Computed properties of Ti4Pd4Au3 (I4/mmm)

The starting structure is a calculated one from the Alexandria database (agm005709114).

How was it computed?
Our DFT code relaxed the cell in r2SCAN, with our DFT code's soft PAW datasets, plane waves to 500 eV, Gaussian smearing of 0.1 eV. That geometry also served for GAM (VASP). A copy was also relaxed with PBEsol (our DFT code) and the machine-learned potential PET-OMat-S.

Computing times, on virtual CPUs of a shared AMD EPYC server
Method | k-points | One run
r2SCAN (our DFT code) | 9×9×9 | 2.3 min on 1 CPU
r2SCAN (VASP) | 9×9×9 | not given
PBEsol (our DFT code) | 9×9×9 | 69 s on 1 CPU
GAM (VASP) | 9×9×9 | not given
r2SCAN+SOC (our DFT code) | 9×9×9 | 1.9 min on 6 CPUs
PET-OMat-S | n/a | under 1 s on 1 CPU
One run is the wall time to compute the 11-atom cell from scratch, at fixed geometry with those k-points, plus any analysis of its bands, orbitals and charges, which differs between methods.

GAM is a nonseparable gradient functional of the Minnesota family, made for molecules, including those with transition metals. The density of states is a broadened average over interpolated bands, and can be 20% or more from the value at the Fermi level itself.

What does the calculation predict?
Property | r2SCAN | PBEsol | PET-OMat-S | GAM
Formation energy (eV/atom) | −0.609 | −0.601 | −0.588 | n/a
Volume per atom (Å³) | 15.97 | 15.63 | 16.30 | n/a
Bulk modulus (GPa) | n/a | 180 | 153 | n/a
Density of states within 0.4 eV of E_F (states/eV per atom) | 0.63 | 0.71 | n/a | 0.88
Highest phonon at Γ (cm⁻¹) | n/a | 266 | 243 | n/a

It has no band gap in r2SCAN.

What is known of its stability?
At 0 K, PBEsol finds no imaginary vibration at the zone centre, though PET-OMat-S finds it unstable, with imaginary vibration in a supercell of 44 atoms (down to 30i cm⁻¹).

Where are the atoms?
Tetragonal, I4/mmm (No. 139), with a = 3.333 Å, c = 31.632 Å
Ti 4e (0, 0, 0.1858), 4e (0, 0, 0.4492)
Pd 4e (0, 0, 0.0892), 4e (0, 0, 0.2740)
Au 2a (0, 0, 0), 4e (0, 0, 0.3607)